Relaxed structures: GaAl2Ge

In GaAl2Ge, every Al atom was replaced by Mg, Si or Zn. Each began in the structure of GaAl2Ge, and the atoms and the lattice relaxed within its symmetry.

GaAl2Ge (R3m), relaxed in PBEsol (our DFT code):
{"group": "R3m", "cell": {"a": 3.995, "c": 16.241}, "sites": [["Al", "3a", 0, 0, 0.4154], ["Al", "3a", 0, 0, 0.5866], ["Ga", "3a", 0, 0, 0.0002], ["Ge", "3a", 0, 0, 0.1642]]}

GaAl2Ge (R3m), relaxed in rev-vdW-DF2 (VASP):
{"group": "R3m", "cell": {"a": 4.033, "c": 16.481}, "sites": [["Al", "3a", 0, 0, 0.4134], ["Al", "3a", 0, 0, 0.5839], ["Ga", "3a", 0, 0, 0.0001], ["Ge", "3a", 0, 0, 0.8361]]}

GaAl2Ge (R3m), relaxed in r2SCAN+SOC (our DFT code):
{"group": "R3m", "cell": {"a": 4.001, "c": 16.297}, "sites": [["Al", "3a", 0, 0, 0.4137], ["Al", "3a", 0, 0, 0.5836], ["Ga", "3a", 0, 0, 0.9989], ["Ge", "3a", 0, 0, 0.8373]]}

GaAl2Ge (R3m), relaxed in LDA (CP2K):
{"group": "R3m", "cell": {"a": 3.954, "c": 16.121}, "sites": [["Al", "3a", 0, 0, 0.4161], ["Al", "3a", 0, 0, 0.5862], ["Ga", "3a", 0, 0, 0.0005], ["Ge", "3a", 0, 0, 0.1637]]}

GaMg2Ge (R3m), unstable to distortion according to a learned potential, relaxed in PBEsol (our DFT code):
{"group": "R3m", "cell": {"a": 4.447, "c": 14.704}, "sites": [["Ga", "3a", 0, 0, 0.0049], ["Ge", "3a", 0, 0, 0.8245], ["Mg", "3a", 0, 0, 0.4033], ["Mg", "3a", 0, 0, 0.6008]]}

GaMg2Ge (R3m), unstable to distortion according to a learned potential, relaxed in rev-vdW-DF2 (VASP):
{"group": "R3m", "cell": {"a": 4.45, "c": 15.032}, "sites": [["Ga", "3a", 0, 0, 0.9963], ["Ge", "3a", 0, 0, 0.1742], ["Mg", "3a", 0, 0, 0.4004], ["Mg", "3a", 0, 0, 0.5956]]}

GaMg2Ge (R3m), unstable to distortion according to a learned potential, relaxed in r2SCAN+SOC (our DFT code):
{"group": "R3m", "cell": {"a": 4.427, "c": 15.028}, "sites": [["Ga", "3a", 0, 0, 0.0002], ["Ge", "3a", 0, 0, 0.828], ["Mg", "3a", 0, 0, 0.4054], ["Mg", "3a", 0, 0, 0.5999]]}

GaMg2Ge (R3m), unstable to distortion according to a learned potential, relaxed in LDA (CP2K):
{"group": "R3m", "cell": {"a": 4.404, "c": 14.93}, "sites": [["Ga", "3a", 0, 0, 0.0013], ["Ge", "3a", 0, 0, 0.8277], ["Mg", "3a", 0, 0, 0.4048], ["Mg", "3a", 0, 0, 0.5997]]}

GaSi2Ge (R3m), relaxed in PBEsol (our DFT code):
{"group": "R3m", "cell": {"a": 3.711, "c": 17.91}, "sites": [["Ga", "3a", 0, 0, 0.0016], ["Ge", "3a", 0, 0, 0.8332], ["Si", "3a", 0, 0, 0.4177], ["Si", "3a", 0, 0, 0.581]]}

GaSi2Ge (R3m), relaxed in rev-vdW-DF2 (VASP):
{"group": "R3m", "cell": {"a": 3.764, "c": 18.132}, "sites": [["Ga", "3a", 0, 0, 0.0019], ["Ge", "3a", 0, 0, 0.8332], ["Si", "3a", 0, 0, 0.4172], ["Si", "3a", 0, 0, 0.5812]]}

GaSi2Ge (R3m), relaxed in r2SCAN+SOC (our DFT code):
{"group": "R3m", "cell": {"a": 3.741, "c": 17.9}, "sites": [["Ga", "3a", 0, 0, 0.0017], ["Ge", "3a", 0, 0, 0.8338], ["Si", "3a", 0, 0, 0.4179], ["Si", "3a", 0, 0, 0.5802]]}

GaSi2Ge (R3m), relaxed in LDA (CP2K):
{"group": "R3m", "cell": {"a": 3.686, "c": 17.807}, "sites": [["Ga", "3a", 0, 0, 0.9983], ["Ge", "3a", 0, 0, 0.1665], ["Si", "3a", 0, 0, 0.419], ["Si", "3a", 0, 0, 0.5827]]}

GaZn2Ge (R3m), unstable to distortion according to a learned potential, relaxed in PBEsol (our DFT code):
{"group": "R3m", "cell": {"a": 4.027, "c": 15.05}, "sites": [["Ga", "3a", 0, 0, 0.0049], ["Ge", "3a", 0, 0, 0.8267], ["Zn", "3a", 0, 0, 0.4139], ["Zn", "3a", 0, 0, 0.588]]}

GaZn2Ge (R3m), unstable to distortion according to a learned potential, relaxed in rev-vdW-DF2 (VASP):
{"group": "R3m", "cell": {"a": 4.085, "c": 15.374}, "sites": [["Ga", "3a", 0, 0, 0.0046], ["Ge", "3a", 0, 0, 0.8273], ["Zn", "3a", 0, 0, 0.4138], ["Zn", "3a", 0, 0, 0.5877]]}

GaZn2Ge (R3m), unstable to distortion according to a learned potential, relaxed in r2SCAN+SOC (our DFT code):
{"group": "R3m", "cell": {"a": 4.03, "c": 15.274}, "sites": [["Ga", "3a", 0, 0, 0.003], ["Ge", "3a", 0, 0, 0.8298], ["Zn", "3a", 0, 0, 0.415], ["Zn", "3a", 0, 0, 0.5856]]}

GaZn2Ge (R3m), unstable to distortion according to a learned potential, relaxed in LDA (CP2K):
{"group": "R3m", "cell": {"a": 3.963, "c": 15.072}, "sites": [["Ga", "3a", 0, 0, 0.0037], ["Ge", "3a", 0, 0, 0.8285], ["Zn", "3a", 0, 0, 0.4149], ["Zn", "3a", 0, 0, 0.5864]]}

GaZn2Ge (R3m), held on the lattice of GaAl2Ge, relaxed in r2SCAN (our DFT code):
{"group": "R3m", "cell": {"a": 4.002, "c": 16.292}, "sites": [["Ga", "3a", 0, 0, 0.0004], ["Ge", "3a", 0, 0, 0.1643], ["Zn", "3a", 0, 0, 0.4194], ["Zn", "3a", 0, 0, 0.5824]]}

GaZn2Ge (R3m), held on the lattice of GaAl2Ge, relaxed in PBEsol (our DFT code):
{"group": "R3m", "cell": {"a": 3.996, "c": 16.239}, "sites": [["Ga", "3a", 0, 0, 0.0013], ["Ge", "3a", 0, 0, 0.8329], ["Zn", "3a", 0, 0, 0.4174], ["Zn", "3a", 0, 0, 0.582]]}

GaZn2Ge (R3m), held on the lattice of GaAl2Ge, relaxed in rev-vdW-DF2 (VASP):
{"group": "R3m", "cell": {"a": 4.033, "c": 16.48}, "sites": [["Ga", "3a", 0, 0, 0.9986], ["Ge", "3a", 0, 0, 0.1671], ["Zn", "3a", 0, 0, 0.4174], ["Zn", "3a", 0, 0, 0.5834]]}

GaZn2Ge (R3m), held on the lattice of GaAl2Ge, relaxed in r2SCAN+SOC (our DFT code):
{"group": "R3m", "cell": {"a": 4.001, "c": 16.295}, "sites": [["Ga", "3a", 0, 0, 0.9996], ["Ge", "3a", 0, 0, 0.8358], ["Zn", "3a", 0, 0, 0.4177], ["Zn", "3a", 0, 0, 0.5804]]}

GaZn2Ge (R3m), held on the lattice of GaAl2Ge, relaxed in LDA (CP2K):
{"group": "R3m", "cell": {"a": 3.954, "c": 16.123}, "sites": [["Ga", "3a", 0, 0, 0.9991], ["Ge", "3a", 0, 0, 0.1665], ["Zn", "3a", 0, 0, 0.4187], ["Zn", "3a", 0, 0, 0.5823]]}
